Relaxed structures: PbCd2SeTe2

In PbCd2SeTe2, every Cd atom was replaced by Mg, Zn or Hg. Each began in the structure of PbCd2SeTe2, and the atoms and the lattice relaxed within its symmetry.

PbMg2SeTe2 (Imm2), unstable to distortion according to a learned potential, relaxed in PBEsol (VASP):
{"group": "Imm2", "cell": {"a": 4.482, "b": 4.715, "c": 19.784}, "sites": [["Mg", "2a", 0, 0, 0.3331], ["Mg", "2a", 0, 0, 0.674], ["Pb", "2a", 0, 0, 0.9891], ["Se", "2b", 0, 0.5, 0.9004], ["Te", "2b", 0, 0.5, 0.2564], ["Te", "2b", 0, 0.5, 0.5969]]}

PbZn2SeTe2 (Imm2), unstable to distortion according to a learned potential, relaxed in PBEsol (VASP):
{"group": "Imm2", "cell": {"a": 4.269, "b": 4.417, "c": 19.768}, "sites": [["Pb", "2a", 0, 0, 0.991], ["Se", "2b", 0, 0.5, 0.8936], ["Te", "2b", 0, 0.5, 0.2548], ["Te", "2b", 0, 0.5, 0.6043], ["Zn", "2a", 0, 0, 0.3285], ["Zn", "2a", 0, 0, 0.6779]]}

PbHg2SeTe2 (Imm2), unstable to distortion according to a learned potential, relaxed in PBEsol (VASP):
{"group": "Imm2", "cell": {"a": 4.572, "b": 4.715, "c": 20.103}, "sites": [["Hg", "2a", 0, 0, 0.332], ["Hg", "2a", 0, 0, 0.6734], ["Pb", "2a", 0, 0, 0.9905], ["Se", "2b", 0, 0.5, 0.9037], ["Te", "2b", 0, 0.5, 0.255], ["Te", "2b", 0, 0.5, 0.5954]]}

PbHg2SeTe2 (Imm2), held on the lattice of PbCd2SeTe2, relaxed in r2SCAN (VASP):
{"group": "Imm2", "cell": {"a": 4.576, "b": 4.753, "c": 20.291}, "sites": [["Hg", "2b", 0, 0.5, 0.3317], ["Hg", "2b", 0, 0.5, 0.6732], ["Pb", "2b", 0, 0.5, 0.9902], ["Se", "2a", 0, 0, 0.9042], ["Te", "2a", 0, 0, 0.2553], ["Te", "2a", 0, 0, 0.5954]]}

PbHg2SeTe2 (Imm2), held on the lattice of PbCd2SeTe2, relaxed in PBEsol (VASP):
{"group": "Imm2", "cell": {"a": 4.53, "b": 4.709, "c": 20.102}, "sites": [["Hg", "2a", 0, 0, 0.3318], ["Hg", "2a", 0, 0, 0.673], ["Pb", "2a", 0, 0, 0.9903], ["Se", "2b", 0, 0.5, 0.9041], ["Te", "2b", 0, 0.5, 0.2552], ["Te", "2b", 0, 0.5, 0.5956]]}
